Relaxed structures: Sn2GeTeSe3

The Se and Te atoms of Sn2GeTeSe3 were arranged in different patterns on the sites that they share. All patterns used one cell of 14 atoms with 8 of these sites, and the atoms and the lattice relaxed.

Sn2GeTeSe3 (P1), relaxed in r2SCAN:
14
Lattice="-7.5086 -1.9946 -0.0408 0.0014 7.9733 0.0005 -4.396 1.9922 -6.4064" pbc="T T T"
Ge -4.541 1.991 -6.29
Ge -4.54 5.977 -6.289
Se -6.357 3.984 -6.232
Se -6.356 7.971 -6.231
Sn -8.845 -0.001 -4.741
Sn -8.845 3.985 -4.741
Se -3.961 1.992 -3.617
Se -3.961 5.979 -3.617
Te -7.736 1.992 -2.899
Te -7.735 5.979 -2.899
Sn -3.148 3.986 -1.837
Sn -3.147 7.973 -1.837
Se -5.52 0 -0.132
Se -5.52 3.987 -0.132

Sn2GeTeSe3 (P1), relaxed in PBEsol:
14
Lattice="-7.3716 -1.9747 -0.0736 -0.0003 7.8996 0.0024 -4.3443 1.9731 -6.349" pbc="T T T"
Ge -4.436 1.972 -6.246
Se -6.287 3.946 -6.215
Ge -4.436 5.922 -6.244
Se -6.287 7.896 -6.214
Sn -8.712 0 -4.704
Sn -8.713 3.95 -4.703
Se -3.971 1.973 -3.567
Se -3.971 5.922 -3.566
Te -7.547 1.976 -2.888
Te -7.548 5.926 -2.887
Sn -3.072 3.948 -1.809
Sn -3.072 7.898 -1.808
Se -5.467 0.002 -0.184
Se -5.467 3.952 -0.182

Sn2GeTeSe3 (P1), P1 order with 46% unlike pairs, relaxed in PBEsol:
14
Lattice="-7.5871 -2.0061 0.0078 0.0321 7.9114 -0.0216 -4.3936 1.9779 -6.2039" pbc="T T T"
Ge -4.43 6.085 -6.165
Ge -4.519 1.882 -6.019
Se -6.349 3.909 -6.021
Se -6.364 7.952 -5.963
Sn -8.846 3.882 -4.585
Sn -8.923 0.003 -4.49
Se -3.907 5.944 -3.518
Se -3.962 1.964 -3.429
Se -8.065 1.96 -2.756
Te -7.697 5.877 -2.766
Sn -2.955 7.903 -1.771
Sn -3.108 3.968 -1.704
Te -5.662 -0.034 -0.375
Se -5.676 3.917 -0.164

Sn2GeTeSe3 (P1), P1 order with 42% unlike pairs, relaxed in r2SCAN:
14
Lattice="-7.6596 -1.9855 0.0012 -0.0191 8.0161 0.0392 -4.4483 1.9839 -6.3108" pbc="T T T"
Ge -4.721 1.86 -6.128
Se -6.465 3.929 -6.084
Ge -4.488 5.881 -6.089
Se -6.466 7.987 -6.032
Sn -9.023 0.088 -4.635
Sn -8.918 4 -4.62
Se -3.984 2.035 -3.52
Se -3.947 6 -3.547
Se -8.113 2.012 -2.923
Te -7.937 6.073 -2.75
Sn -3.04 4.011 -1.811
Sn -3.204 8.046 -1.727
Te -5.734 4.036 -0.256
Se -5.629 0.104 -0.103

Sn2GeTeSe3 (P1), P1 order with 42% unlike pairs, relaxed in PBEsol:
14
Lattice="-7.5803 -1.9755 0.0085 0.0031 7.8908 0.0005 -4.3954 1.9707 -6.2148" pbc="T T T"
Ge -4.463 5.82 -6.157
Ge -4.548 2.008 -6.039
Se -6.4 3.937 -5.994
Se -6.349 7.887 -5.982
Sn -8.879 0.04 -4.533
Sn -8.902 3.913 -4.549
Se -3.946 5.913 -3.514
Se -3.943 1.988 -3.444
Se -7.99 1.974 -2.787
Te -7.782 5.922 -2.716
Sn -3.018 3.972 -1.772
Sn -3.097 7.879 -1.694
Te -5.674 3.943 -0.325
Se -5.634 0.007 -0.158
